Sn2PbSi5 (P-42m)

This crystal was modelled from Sn2GeSi5 (P-42m; itself made from GeSi7 by substitution) by replacing Ge by Pb.

We optimised the atoms and lattice with plane-wave r2SCAN in VASP, keeping the symmetry. We then ran LDA (GPAW) on the result. For comparison we relaxed it with PBEsol (VASP) and the machine-learned potential SevenNet-0.

Computing times, on virtual CPUs of a shared Intel Xeon server
Method | k-points | One run
r2SCAN (VASP) | 6×6×6 | not given
PBEsol (VASP) | 6×6×6 | not given
LDA (GPAW) | 6×6×6 | 2.6 min on 2 CPUs
SCAN (VASP) | 6×6×6 | not given
SevenNet-0 | n/a | under 1 s on 1 CPU
One run is the wall time to compute the 8-atom cell from scratch, at fixed geometry with those k-points, plus any analysis of its bands, orbitals and charges, which differs between methods.

Spin-orbit coupling is left out of the properties listed below, though the crystal holds Pb. The density of states is a broadened average over interpolated bands, and can be 20% or more from the value at the Fermi level itself.

The crystal is tetragonal (P-42m). Its primitive cell in POSCAR format:
Sn2PbSi5
1.0
5.9128 0 0
0 5.9128 0
0 0 5.887
Si Pb Sn
5 1 2
Direct
0.2666 0.2666 0.2401
0.5 0.5 0
0.7334 0.2666 0.7599
0.7334 0.7334 0.2401
0.2666 0.7334 0.7599
0 0 0
0 0.5 0.5
0.5 0 0.5

At 0 K, PBEsol finds no imaginary vibration at the zone centre. In r2SCAN it is unstable against its elements.

Property | r2SCAN | PBEsol | SevenNet-0 | LDA
Band gap (eV) | 0.20 | 0.00 | n/a | 0.00
Formation energy (eV/atom) | 0.220 | 0.221 | 0.289 | n/a
Volume per atom (Å³) | 25.73 | 25.53 | 26.52 | n/a
Bulk modulus (GPa) | 66 | 64 | 57 | n/a
Density of states at E_F (states/eV per atom) | n/a | 0.02 | n/a | 0.02
Shear modulus (GPa) | 44 | 39 | 17 | n/a
Debye temperature from elasticity (K) | 340 | 319 | 216 | n/a
Highest phonon at Γ (cm⁻¹) | n/a | 421 | 393 | n/a

The r2SCAN gap is so narrow that the bands may be crossed or inverted. The tight-binding model GFN1-xTB has no result, as it failed a test of convergence.